Computed properties of HfZrRe2Si2 (Pm)

HfZrRe2Si2 was modelled from HfZrRe2Si2 (Amm2; itself made from HfReSi by substitution) by rearranging the Zr and Hf atoms into a pattern of space group Pm.

We optimised the atoms and lattice with plane-wave PBE in Quantum ESPRESSO, keeping the symmetry. For comparison we relaxed it with the machine-learned potential SevenNet-0.

Computing times, on virtual CPUs of a shared server
Method | k-points | One run
PBE (Quantum ESPRESSO) | 5×5×5 | 4.7 min on 16 CPUs
r2SCAN (VASP) | 5×5×5 | not given
SevenNet-0 | n/a | under 1 s on 1 CPU
One run is the wall time to compute the 18-atom cell from scratch, at fixed geometry with those k-points, plus any analysis of its bands, orbitals and charges, which differs between methods.

The density of states is a broadened average over interpolated bands, and can be 20% or more from the value at the Fermi level itself.

The crystal is monoclinic (Pm). Its primitive cell in POSCAR format:
HfZrRe2Si2
1.0
6.8371 0 0
0 -3.4945 6.0466
0 -3.4847 -6.0408
Si Zr Hf Re
6 3 3 6
Direct
0.2498 0.6675 0.3343
0.2498 0.3324 0.6658
0.9993 0.0004 0.9999
0.7489 0.6675 0.3343
0.7489 0.3324 0.6658
0.4993 0.0001 0.9997
0.9993 0.5953 0.596
0.4993 0.4046 0.0003
0.9993 0.4049 0.0003
0.4993 0.9997 0.4029
0.9993 0.9997 0.4032
0.4993 0.5963 0.5969
0.2498 0.7458 0.0007
0.2501 0.2545 0.2558
0.2498 0.9994 0.7439
0.7489 0.7458 0.0007
0.7486 0.2545 0.2558
0.7489 0.9994 0.7439

At 0 K, SevenNet-0 finds no imaginary vibration in a supercell of 72 atoms.

Method | Formation energy (eV/atom) | Volume per atom (Å³) | Bulk modulus (GPa) | Density of states within 0.4 eV of E_F (states/eV per atom)
PBE | −0.769 | 16.02 | n/a | 0.26
SevenNet-0 | −0.771 | 16.12 | 198 | n/a

It has no band gap in PBE.